Relaxed structures: GeSi2N4

A uniaxial stress strained GeSi2N4 along [010]. Positive strain is tensile. Indices refer to the conventional cell of the ordered crystal (P21/m). On the hexagonal axes of the simpler crystal in which Si and Ge aren't told apart, [010] is of the type <0001>. The atoms and the rest of the lattice relaxed, so that the only stress is the imposed one.

GeSi2N4 (P21/m), -1% uniaxial strain along [010], relaxed in PBEsol (VASP):
{"group": "P2_1/m", "cell": {"a": 7.758, "b": 2.935, "c": 7.789, "beta": 119.67}, "sites": [["Ge", "2e", 0.233, 0.25, 0.8279], ["N", "2e", 0.0392, 0.75, 0.3369], ["N", "2e", 0.3056, 0.75, 0.9844], ["N", "2e", 0.3323, 0.25, 0.3041], ["N", "2e", 0.337, 0.25, 0.6614], ["Si", "2e", 0.1784, 0.25, 0.4081], ["Si", "2e", 0.4079, 0.75, 0.2391]]}

GeSi2N4 (P21/m), +1% uniaxial strain along [010], relaxed in PBEsol (VASP):
{"group": "P2_1/m", "cell": {"a": 7.725, "b": 2.994, "c": 7.756, "beta": 119.61}, "sites": [["Ge", "2e", 0.2319, 0.25, 0.8285], ["N", "2e", 0.0414, 0.75, 0.3373], ["N", "2e", 0.3031, 0.75, 0.9826], ["N", "2e", 0.3326, 0.25, 0.3024], ["N", "2e", 0.3369, 0.25, 0.6617], ["Si", "2e", 0.1784, 0.25, 0.4075], ["Si", "2e", 0.4071, 0.75, 0.2385]]}

GeSi2N4 (P21/m), +2% uniaxial strain along [010], relaxed in PBEsol (VASP):
{"group": "P2_1/m", "cell": {"a": 7.709, "b": 3.024, "c": 7.739, "beta": 119.57}, "sites": [["Ge", "2e", 0.2312, 0.25, 0.8288], ["N", "2e", 0.0426, 0.75, 0.3375], ["N", "2e", 0.3018, 0.75, 0.9816], ["N", "2e", 0.3328, 0.25, 0.3016], ["N", "2e", 0.3369, 0.25, 0.6619], ["Si", "2e", 0.1784, 0.25, 0.4072], ["Si", "2e", 0.4067, 0.75, 0.2382]]}

GeSi2N4 (P21/m), +2% uniaxial strain along [010], other dimensions held, relaxed in PBEsol (VASP):
{"group": "P2_1/m", "cell": {"a": 7.742, "b": 3.024, "c": 7.773, "beta": 119.65}, "sites": [["Ge", "2e", 0.231, 0.25, 0.828], ["N", "2e", 0.0428, 0.75, 0.3374], ["N", "2e", 0.3021, 0.75, 0.9813], ["N", "2e", 0.3327, 0.25, 0.3012], ["N", "2e", 0.337, 0.25, 0.6617], ["Si", "2e", 0.1791, 0.25, 0.4071], ["Si", "2e", 0.4066, 0.75, 0.2375]]}
